Orthorhombic GdRuC4 from first principles

The starting structure is that of LuOsB4 (Pbam), with Lu replaced by Gd, Os replaced by Ru, and B replaced by C.

VASP relaxed the atoms and the lattice in PBE+U, with PBE PAW potentials (C, Ru_pv, Gd), a 520 eV cutoff, Gaussian smearing of 0.1 eV, U = 6 eV on Gd f and 4×3×8 k-points along the computed cell's own vectors. The spins are collinear and spin–orbit coupling is left out, so no moment has an orbital part. An atom's moment is the part within a sphere round it, so the atoms' moments needn't add up to the cell's. In a test, a search of spin orders like the one below ended with antiparallel spins for three in four known antiferromagnets, and with parallel ones for seven in eight ferromagnets.

Computing times, on virtual CPUs of a shared Intel Xeon server
Method | k-points | Work | Runs | Total CPU time
PBE+U (VASP) | 4×3×8 | 1 cell of 24 atoms, relaxed | 8 | 32 h
A total includes any relaxation, mostly from another method's geometry, and further runs for band edges, spin states, other properties or references, whose cells and meshes can differ.

The atoms moved far, or the cell changed much in shape, as it relaxed. So its bonds may not be those of the starting structure. The PBE+U formation energy is against the pure elements, each relaxed by the same method, and has no fitted corrections. In a test on known compounds, such values lay typically 0.05 eV per atom from measured enthalpies, and over 0.18 in one case of ten.

Net spin moment of the 24-atom cell: PBE+U gives 28.27 μB
Formation energy: PBE+U gives 0.545 eV/atom
Volume: PBE+U gives 10.91 Å³ per atom

In PBE+U the state given has parallel spins, and no gap or one of under 0.1 eV. Its spins started with sizes of 7 μB on Gd. The crystal was first relaxed from a start with parallel spins, and two other patterns of signs were then tried at that geometry. The first state is the one given. The nearest other had antiparallel spins that cancel, and lay within 1 meV per atom of Gd of it, above or below. So small a difference leaves the true order open. The relaxation kept the symmetry of the atoms and their starting spins. Any distortions of under 0.02 Å were then averaged out.

As the formation energy is positive, the crystal is unstable against its elements in this method.

The crystal is orthorhombic, Pbam (No. 55), with a = 8.376 Å, b = 9.349 Å, c = 3.345 Å. These and the sites are of the conventional cell, and the computed one has 24 atoms.

Element | Site | Position | Spin moment in PBE+U (μB)
C | 4g | 0.0962, 0.1852, 0 | −0.01
C | 4g | 0.1686, 0.3220, 0 | −0.01
C | 4g | 0.0863, 0.4737, 0 | −0.01
C | 4g | 0.0784, 0.0364, 0 | 0.00
Ru | 4h | 0.2458, 0.4535, 1/2 | −0.03
Gd | 4h | 0.4261, 0.2036, 1/2 | 6.88